Relaxed structures: Mg2Ta2Ir3

One point defect at a time was put into Mg2Ta2Ir3: Ta-on-Mg antisite; Ir vacancy (14-fold site); Ir vacancy (11-fold site). The perfect cell has 28 atoms. Its lattice was held, and the atoms relaxed.

Mg2Ta2Ir3 (R-3m), relaxed in r2SCAN:
{"group": "R-3m", "cell": {"a": 4.433, "c": 21.712}, "sites": [["Ir", "3a", 0, 0, 0], ["Ir", "6c", 0, 0, 0.2615], ["Mg", "6c", 0, 0, 0.1323], ["Ta", "6c", 0, 0, 0.3829]]}

Mg2Ta2Ir3 (R-3m), relaxed in PBEsol:
{"group": "R-3m", "cell": {"a": 4.419, "c": 21.637}, "sites": [["Ir", "3a", 0, 0, 0], ["Ir", "6c", 0, 0, 0.2618], ["Mg", "6c", 0, 0, 0.1324], ["Ta", "6c", 0, 0, 0.383]]}

A neutral Ta-on-Mg antisite in Mg2Ta2Ir3 (R-3m), 28-atom cell, relaxed in r2SCAN:
{"group": "R3m", "cell": {"a": 8.866, "c": 21.712}, "sites": [["Ir", "3a", 0, 0, 0.0001], ["Ir", "3a", 0, 0, 0.2531], ["Ir", "3a", 0, 0, 0.7382], ["Ir", "9b", 0.001, 0.5005, 0.2617], ["Ir", "9b", 0.0115, 0.5058, 0.0017], ["Ir", "9b", 0.0151, 0.5075, 0.7413], ["Mg", "3a", 0, 0, 0.8675], ["Mg", "9b", 0.0001, 0.5001, 0.1328], ["Mg", "9b", 0.1701, 0.3403, 0.2022], ["Ta", "3a", 0, 0, 0.1304], ["Ta", "3a", 0, 0, 0.3833], ["Ta", "3a", 0, 0, 0.6166], ["Ta", "9b", 0.0008, 0.5004, 0.6163], ["Ta", "9b", 0.0058, 0.5029, 0.381]]}

A neutral Ta-on-Mg antisite in Mg2Ta2Ir3 (R-3m), 28-atom cell, relaxed in PBEsol:
{"group": "R3m", "cell": {"a": 8.838, "c": 21.637}, "sites": [["Ir", "3a", 0, 0, 0.0002], ["Ir", "3a", 0, 0, 0.2533], ["Ir", "3a", 0, 0, 0.7379], ["Ir", "9b", 0.0011, 0.5005, 0.262], ["Ir", "9b", 0.0126, 0.5063, 0.0016], ["Ir", "9b", 0.0148, 0.5074, 0.7409], ["Mg", "3a", 0, 0, 0.8675], ["Mg", "9b", 0.0007, 0.5003, 0.1329], ["Mg", "9b", 0.1697, 0.3394, 0.2021], ["Ta", "3a", 0, 0, 0.1301], ["Ta", "3a", 0, 0, 0.3833], ["Ta", "3a", 0, 0, 0.6166], ["Ta", "9b", 0.0007, 0.5004, 0.6163], ["Ta", "9b", 0.006, 0.503, 0.3812]]}

A neutral Ir vacancy (14-fold site) in Mg2Ta2Ir3 (R-3m), 28-atom cell, relaxed in r2SCAN:
{"group": "R-3m", "cell": {"a": 8.866, "c": 21.712}, "sites": [["Ir", "6c", 0, 0, 0.2646], ["Ir", "9e", 0, 0.5, 0], ["Ir", "18h", 0.0014, 0.5007, 0.7388], ["Mg", "6c", 0, 0, 0.1298], ["Mg", "18h", 0.0076, 0.5038, 0.8686], ["Ta", "6c", 0, 0, 0.3834], ["Ta", "18h", 0.0056, 0.5028, 0.619]]}

A neutral Ir vacancy (14-fold site) in Mg2Ta2Ir3 (R-3m), 28-atom cell, relaxed in PBEsol:
{"group": "R-3m", "cell": {"a": 8.838, "c": 21.637}, "sites": [["Ir", "6c", 0, 0, 0.2652], ["Ir", "9e", 0, 0.5, 0], ["Ir", "18h", 0.0012, 0.5006, 0.7386], ["Mg", "6c", 0, 0, 0.1296], ["Mg", "18h", 0.0075, 0.5037, 0.8685], ["Ta", "6c", 0, 0, 0.3838], ["Ta", "18h", 0.0057, 0.5029, 0.619]]}

A neutral Ir vacancy (11-fold site) in Mg2Ta2Ir3 (R-3m), 28-atom cell, relaxed in r2SCAN:
{"group": "R3m", "cell": {"a": 8.866, "c": 21.712}, "sites": [["Ir", "3a", 0, 0, 0.7382], ["Ir", "3a", 0, 0, 0.9979], ["Ir", "9b", 0.0016, 0.5008, 0.2625], ["Ir", "9b", 0.0037, 0.5019, 0.7392], ["Ir", "9b", 0.0121, 0.5061, 0.9985], ["Mg", "3a", 0, 0, 0.1303], ["Mg", "3a", 0, 0, 0.8689], ["Mg", "9b", 0.1676, 0.3352, 0.4654], ["Mg", "9b", 0.1752, 0.3505, 0.2007], ["Ta", "3a", 0, 0, 0.3791], ["Ta", "3a", 0, 0, 0.6188], ["Ta", "9b", 0.0009, 0.5004, 0.3835], ["Ta", "9b", 0.1699, 0.3398, 0.952]]}

A neutral Ir vacancy (11-fold site) in Mg2Ta2Ir3 (R-3m), 28-atom cell, relaxed in PBEsol:
{"group": "R3m", "cell": {"a": 8.838, "c": 21.637}, "sites": [["Ir", "3a", 0, 0, 0.7379], ["Ir", "3a", 0, 0, 0.998], ["Ir", "9b", 0.0012, 0.5006, 0.2629], ["Ir", "9b", 0.0036, 0.5018, 0.7387], ["Ir", "9b", 0.0113, 0.5056, 0.9986], ["Mg", "3a", 0, 0, 0.1312], ["Mg", "3a", 0, 0, 0.8688], ["Mg", "9b", 0.1672, 0.3344, 0.4655], ["Mg", "9b", 0.1743, 0.3487, 0.2007], ["Ta", "3a", 0, 0, 0.3789], ["Ta", "3a", 0, 0, 0.6185], ["Ta", "9b", 0.0008, 0.5004, 0.3836], ["Ta", "9b", 0.1703, 0.3407, 0.9516]]}
